Pd4NiCuGa2 (P4/mmm)

The starting structure is a calculated one from the Open Quantum Materials Database.

How was it computed?
r2SCAN: meta-GGA DFT (our DFT code), gave the structure
HSE06: hybrid DFT (our DFT code), relaxed for itself
PBEsol: plane-wave DFT (our DFT code), relaxed for itself
PET-OMat-S: machine-learned potential, relaxed for itself

Computing times, on virtual CPUs of a shared AMD EPYC server
Method | k-points | One run
r2SCAN (our DFT code) | 9×9×7 | 64 s on 1 CPU
r2SCAN (VASP) | 9×9×7 | not given
PBEsol (our DFT code) | 9×9×7 | 45 s on 1 CPU
MS1 (VASP) | 9×9×7 | not given
r2SCAN (our DFT code, second run) | 9×9×7 | 35 s on 1 CPU
HSEsol (our DFT code) | 7×7×6 | 68 s on 6 CPUs
HSE06 (our DFT code) | 7×7×6 | 80 s on 6 CPUs
PET-OMat-S | n/a | under 1 s on 1 CPU
One run is the wall time to compute the 8-atom cell from scratch, at fixed geometry with those k-points, plus any analysis of its bands, orbitals and charges, which differs between methods.

A machine-learned potential finds that this structure, once disturbed, distorts and gains at least 15 meV per atom. The properties listed below are for a state with no moment on Ni. HSE06 tends to make a metal's bands too wide and its moments too large, so a GGA is often nearer to measurement. The density of states is a broadened average over interpolated bands, and can be 20% or more from the value at the Fermi level itself.

Where are the atoms?
The crystal is tetragonal (P4/mmm). Its primitive cell in POSCAR format:
Pd4NiCuGa2
1.0
4.3468 0 0
0 4.3468 0
0 0 5.7421
Ni Cu Ga Pd
1 1 2 4
Direct
0 0 0
0.5 0.5 0.5
0 0 0.5
0.5 0.5 0
0 0.5 0.2482
0 0.5 0.7518
0.5 0 0.2482
0.5 0 0.7518

What does the calculation predict?
Formation energy (eV/atom): r2SCAN gives −0.440, HSE06 gives −0.576, PBEsol gives −0.457, PET-OMat-S gives −0.439
Volume per atom (Å³): r2SCAN gives 13.56, HSE06 gives 13.65, PBEsol gives 13.36, PET-OMat-S gives 13.96
Density of states at E_F (states/eV per atom): r2SCAN gives 0.43, HSE06 gives 0.30, PBEsol gives 0.44
Highest phonon at Γ (cm⁻¹): HSE06 gives 232, PBEsol gives 240, PET-OMat-S gives 223

It has no band gap in r2SCAN, and the states at the Fermi level are mainly Ni d and Pd d. It has none in HSEsol or HSE06 either.

What is known of its stability?
At 0 K, PBEsol finds it unstable against strain, though HSE06 finds no imaginary vibration at the zone centre.